Trigonal Ga2Al2P3Bi from first principles

Ga2Al2P3Bi was built from Ga2Al2P3Sb (P3m1; itself made from AlP by substitution) by replacing Sb by Bi.

We optimised the atoms and lattice with plane-wave r2SCAN in our DFT code, keeping the symmetry. For comparison we relaxed it with PBEsol (our DFT code) and the machine-learned potential SevenNet-0.

Computing times, on virtual CPUs of a shared AMD EPYC server
Method | k-points | One run
r2SCAN (our DFT code) | 12×12×3 | 72 s on 1 CPU
r2SCAN (VASP) | 12×12×3 | not given
PBEsol (our DFT code) | 12×12×3 | 57 s on 1 CPU
r2SCAN+SOC (our DFT code) | 12×12×3 | 2.6 min on 1 CPU
mBEEF (VASP) | 12×12×3 | not given
HSE06 (our DFT code) | 11×11×3 | 67 s on 8 CPUs
SevenNet-0 | n/a | under 1 s on 1 CPU
One run is the wall time to compute the 8-atom cell from scratch, at fixed geometry with those k-points, plus any analysis of its bands, orbitals and charges, which differs between methods.

The formation energy's elemental references include orthorhombic P. The density of states is a broadened average over interpolated bands, and can be 20% or more from the value at the Fermi level itself.

The crystal is trigonal, P3m1 (No. 156), with a = 3.991 Å, c = 13.277 Å. Its sites are Al 1b (1/3, 2/3, 0.2265), 1b (1/3, 2/3, 0.7577); P 1a (0, 0, 0.1736), 1a (0, 0, 0.7028), 1b (1/3, 2/3, 0.9372); Ga 1a (0, 0, 0.9930), 1a (0, 0, 0.5259); Bi 1b (1/3, 2/3, 0.4335).

Formation energy (eV/atom): r2SCAN gives −0.389, PBEsol gives −0.272, SevenNet-0 gives −0.354
Volume per atom (Å³): r2SCAN gives 22.89, PBEsol gives 22.69, SevenNet-0 gives 23.12
Bulk modulus (GPa): PBEsol gives 69, SevenNet-0 gives 62
Density of states at E_F (states/eV per atom): r2SCAN gives 0.12, PBEsol gives 0.16
Shear modulus (GPa): PBEsol gives 28, SevenNet-0 gives 20
Debye temperature from elasticity (K): PBEsol gives 290, SevenNet-0 gives 250
Highest phonon at Γ (cm⁻¹): PBEsol gives 421, SevenNet-0 gives 392

It has no band gap in r2SCAN. It has none in HSE06 either. The tight-binding model GFN1-xTB disagrees on the volume per atom, giving 25.06 Å³.

At 0 K, PBEsol finds no imaginary vibration at the zone centre, though SevenNet-0 finds a vibration that is very soft or unstable.